Crystal record: CaPbHfTiO6 (P-42c)

CaPbHfTiO6 was built from SrPbTi2O6 (I-42m; itself made from SrTiO3 by substitution) by replacing Sr by Ca, then replacing 50% of the Ti by Hf in an ordered pattern, then rearranging the Hf and Ti atoms into a pattern of space group P-42c.

How was it computed?
PBE: plane-wave DFT (VASP), gave the structure
PBEsol+U: local-orbital DFT (SIESTA; U = 3.5 eV on Ti 3d), relaxed for itself
MACE-MPA-0: machine-learned potential, relaxed for itself

Computing times, on virtual CPUs of a shared server
Method | k-points | One run
PBE (VASP) | 4×4×3 | not given
PBEsol+U (SIESTA) | 4×4×3 | 2 min on 6 CPUs
SCAN (VASP) | 4×4×3 | not given
MACE-MPA-0 | n/a | under 1 s on 1 CPU
One run is the wall time to compute the 20-atom cell from scratch, at fixed geometry with those k-points, plus any analysis of its bands, orbitals and charges, which differs between methods.

A machine-learned potential finds that this structure, once disturbed, distorts and gains at least 14 meV per atom. Spin-orbit coupling is left out of the properties listed below, though the crystal holds Pb.

Where are the atoms?
The crystal is tetragonal, P-42c (No. 112), with a = 5.598 Å, c = 8.179 Å. Its sites are O 8n (0.298, 0.188, 0.014), 2c (1/2, 1/2, 1/4), 2a (0, 0, 1/4); Hf 2f (1/2, 1/2, 0); Ti 2e (0, 0, 0); Ca 2b (1/2, 0, 1/4); Pb 2d (0, 1/2, 1/4). Ca has 8 O at 2.47 to 2.80 Å.

What is known of its stability?
At 0 K, MACE-MPA-0 finds it unstable, with imaginary vibration at the zone centre (down to 235i cm⁻¹). In PBE another ordering, of space group I-4, lies 8 meV/atom lower.

What does the calculation predict?
Method | Band gap (eV) | Formation energy (eV/atom) | Volume per atom (Å³)
PBE | 2.55 | −2.827 | 12.82
PBEsol+U | 2.88 | n/a | 12.56
MACE-MPA-0 | n/a | −2.973 | 12.87

In PBE the gap is nearly direct in this ordered cell; the valence edge is mainly O p; the conduction edge is mainly Ti d.